Relaxed structures: Y6WO12

A uniaxial stress strained Y6WO12 along [0001]. Positive strain is tensile. The atoms and the rest of the lattice relaxed, so that the only stress is the imposed one.

Y6WO12 (R-3), -2.4% uniaxial strain along [0001], relaxed in HSE06:
{"group": "R-3", "cell": {"a": 9.808, "c": 9.086}, "sites": [["O", "18f", 0.0309, 0.2229, 0.3982], ["O", "18f", 0.0355, 0.1806, 0.887], ["W", "3a", 0, 0, 0], ["Y", "18f", 0.0413, 0.2537, 0.6442]]}

Y6WO12 (R-3), -2.4% uniaxial strain along [0001], relaxed in PBEsol:
{"group": "R-3", "cell": {"a": 9.767, "c": 9.054}, "sites": [["O", "18f", 0.0317, 0.2224, 0.3978], ["O", "18f", 0.0367, 0.1828, 0.8865], ["W", "3a", 0, 0, 0], ["Y", "18f", 0.0419, 0.255, 0.6437]]}

Y6WO12 (R-3), -2.4% uniaxial strain along [0001], relaxed in r2SCAN:
{"group": "R-3", "cell": {"a": 9.826, "c": 9.1}, "sites": [["O", "18f", 0.0312, 0.2226, 0.3978], ["O", "18f", 0.0368, 0.1818, 0.887], ["W", "3a", 0, 0, 0], ["Y", "18f", 0.0419, 0.2544, 0.6443]]}

Y6WO12 (R-3), -1.2% uniaxial strain along [0001], relaxed in HSE06:
{"group": "R-3", "cell": {"a": 9.775, "c": 9.198}, "sites": [["O", "18f", 0.0312, 0.2232, 0.3994], ["O", "18f", 0.0359, 0.181, 0.8874], ["W", "3a", 0, 0, 0], ["Y", "18f", 0.0413, 0.2538, 0.6441]]}

Y6WO12 (R-3), -1.2% uniaxial strain along [0001], relaxed in PBEsol:
{"group": "R-3", "cell": {"a": 9.734, "c": 9.165}, "sites": [["O", "18f", 0.032, 0.2229, 0.3991], ["O", "18f", 0.0372, 0.1832, 0.8868], ["W", "3a", 0, 0, 0], ["Y", "18f", 0.042, 0.255, 0.6435]]}

Y6WO12 (R-3), -1.2% uniaxial strain along [0001], relaxed in r2SCAN:
{"group": "R-3", "cell": {"a": 9.793, "c": 9.212}, "sites": [["O", "18f", 0.0315, 0.223, 0.3991], ["O", "18f", 0.0371, 0.1821, 0.8873], ["W", "3a", 0, 0, 0], ["Y", "18f", 0.0419, 0.2544, 0.6441]]}

Y6WO12 (R-3), +1.2% uniaxial strain along [0001], relaxed in HSE06:
{"group": "R-3", "cell": {"a": 9.713, "c": 9.421}, "sites": [["O", "18f", 0.0318, 0.224, 0.4014], ["O", "18f", 0.0368, 0.1819, 0.8885], ["W", "3a", 0, 0, 0], ["Y", "18f", 0.0416, 0.2544, 0.6433]]}

Y6WO12 (R-3), +1.2% uniaxial strain along [0001], relaxed in PBEsol:
{"group": "R-3", "cell": {"a": 9.672, "c": 9.388}, "sites": [["O", "18f", 0.0325, 0.2238, 0.4014], ["O", "18f", 0.0381, 0.184, 0.8878], ["W", "3a", 0, 0, 0], ["Y", "18f", 0.0422, 0.2554, 0.6429]]}

Y6WO12 (R-3), +1.2% uniaxial strain along [0001], relaxed in r2SCAN:
{"group": "R-3", "cell": {"a": 9.732, "c": 9.436}, "sites": [["O", "18f", 0.032, 0.2238, 0.4012], ["O", "18f", 0.0379, 0.1829, 0.8883], ["W", "3a", 0, 0, 0], ["Y", "18f", 0.042, 0.2548, 0.6435]]}

Y6WO12 (R-3), +2.4% uniaxial strain along [0001], relaxed in HSE06:
{"group": "R-3", "cell": {"a": 9.683, "c": 9.533}, "sites": [["O", "18f", 0.0321, 0.2244, 0.4023], ["O", "18f", 0.0374, 0.1825, 0.8893], ["W", "3a", 0, 0, 0], ["Y", "18f", 0.0418, 0.255, 0.6426]]}

Y6WO12 (R-3), +2.4% uniaxial strain along [0001], relaxed in PBEsol:
{"group": "R-3", "cell": {"a": 9.643, "c": 9.499}, "sites": [["O", "18f", 0.0328, 0.2243, 0.4024], ["O", "18f", 0.0387, 0.1845, 0.8885], ["W", "3a", 0, 0, 0], ["Y", "18f", 0.0424, 0.2559, 0.6423]]}

Y6WO12 (R-3), +2.4% uniaxial strain along [0001], relaxed in r2SCAN:
{"group": "R-3", "cell": {"a": 9.702, "c": 9.548}, "sites": [["O", "18f", 0.0323, 0.2242, 0.4022], ["O", "18f", 0.0384, 0.1833, 0.889], ["W", "3a", 0, 0, 0], ["Y", "18f", 0.0422, 0.2552, 0.6429]]}

Y6WO12 (R-3), +2.4% uniaxial strain along [0001], other dimensions held, relaxed in HSE06:
{"group": "R-3", "cell": {"a": 9.743, "c": 9.533}, "sites": [["O", "18f", 0.0315, 0.2242, 0.4019], ["O", "18f", 0.0357, 0.1812, 0.8892], ["W", "3a", 0, 0, 0], ["Y", "18f", 0.0413, 0.2544, 0.6427]]}

Y6WO12 (R-3), +2.4% uniaxial strain along [0001], other dimensions held, relaxed in PBEsol:
{"group": "R-3", "cell": {"a": 9.702, "c": 9.499}, "sites": [["O", "18f", 0.0323, 0.2241, 0.402], ["O", "18f", 0.037, 0.1833, 0.8885], ["W", "3a", 0, 0, 0], ["Y", "18f", 0.0419, 0.2553, 0.6423]]}

Y6WO12 (R-3), +2.4% uniaxial strain along [0001], other dimensions held, relaxed in r2SCAN:
{"group": "R-3", "cell": {"a": 9.762, "c": 9.548}, "sites": [["O", "18f", 0.0318, 0.2241, 0.4018], ["O", "18f", 0.0368, 0.1822, 0.889], ["W", "3a", 0, 0, 0], ["Y", "18f", 0.0417, 0.2547, 0.643]]}
